Relaxed structures: Pd2GaSb

Films of Pd2GaSb with (100) faces were cut to different thicknesses. Each has the bulk's composition, and bare surfaces. Indices refer to the conventional cell of the ordered crystal (Pmn21). The in-plane lattice was held at the bulk's, and all atoms relaxed.

Pd2GaSb (Pmn21), relaxed in PBEsol:
{"group": "Pmn2_1", "cell": {"a": 3.753, "b": 5.927, "c": 6.273}, "sites": [["Ga", "2a", 0, 0.4411, 0.0927], ["Pd", "2a", 0, 0.2743, 0.6811], ["Pd", "2a", 0, 0.7459, 0.8115], ["Sb", "2a", 0, 0.9296, 0.4146]]}

The (100) surface of Pd2GaSb (Pmn21), 3.7 Å film, relaxed in PBEsol:
8
Lattice="5.9262 0 0 0 6.2723 0 0 0 14.862" pbc="T T F"
Sb 0.477 3.519 6.09
Pd 4.5 1.797 6.738
Ga 3.22 6.023 6.903
Pd 1.287 1.205 7.024
Pd 4.639 4.341 7.838
Ga 2.706 2.887 7.959
Pd 1.426 4.933 8.124
Sb 5.449 0.383 8.772

The (100) surface of Pd2GaSb (Pmn21), 5.6 Å film, relaxed in PBEsol:
12
Lattice="5.9262 0 0 0 6.2723 0 0 0 16.724" pbc="T T F"
Sb 0.38 3.607 6.376
Pd 4.285 1.938 6.609
Pd 1.479 1.219 6.679
Ga 3.34 5.859 6.701
Sb 5.573 0.519 8.362
Ga 2.616 2.638 8.362
Pd 4.497 4.262 8.362
Pd 1.582 4.969 8.362
Pd 1.479 1.219 10.045
Ga 3.34 5.859 10.023
Pd 4.285 1.938 10.115
Sb 0.38 3.607 10.348

The (100) surface of Pd2GaSb (Pmn21), 7.4 Å film, relaxed in PBEsol:
16
Lattice="5.9262 0 0 0 6.2723 0 0 0 18.586" pbc="T T F"
Sb 0.419 3.646 6.236
Pd 1.465 1.266 6.685
Pd 4.346 1.944 6.655
Ga 3.339 5.923 6.74
Pd 4.482 4.285 8.243
Pd 1.609 4.968 8.285
Sb 5.611 0.498 8.384
Ga 2.641 2.56 8.421
Sb 0.316 3.634 10.202
Ga 3.286 5.696 10.165
Pd 1.445 1.149 10.343
Pd 4.318 1.832 10.301
Ga 2.587 2.786 11.846
Pd 4.461 4.402 11.901
Pd 1.581 5.08 11.931
Sb 5.507 0.51 12.35
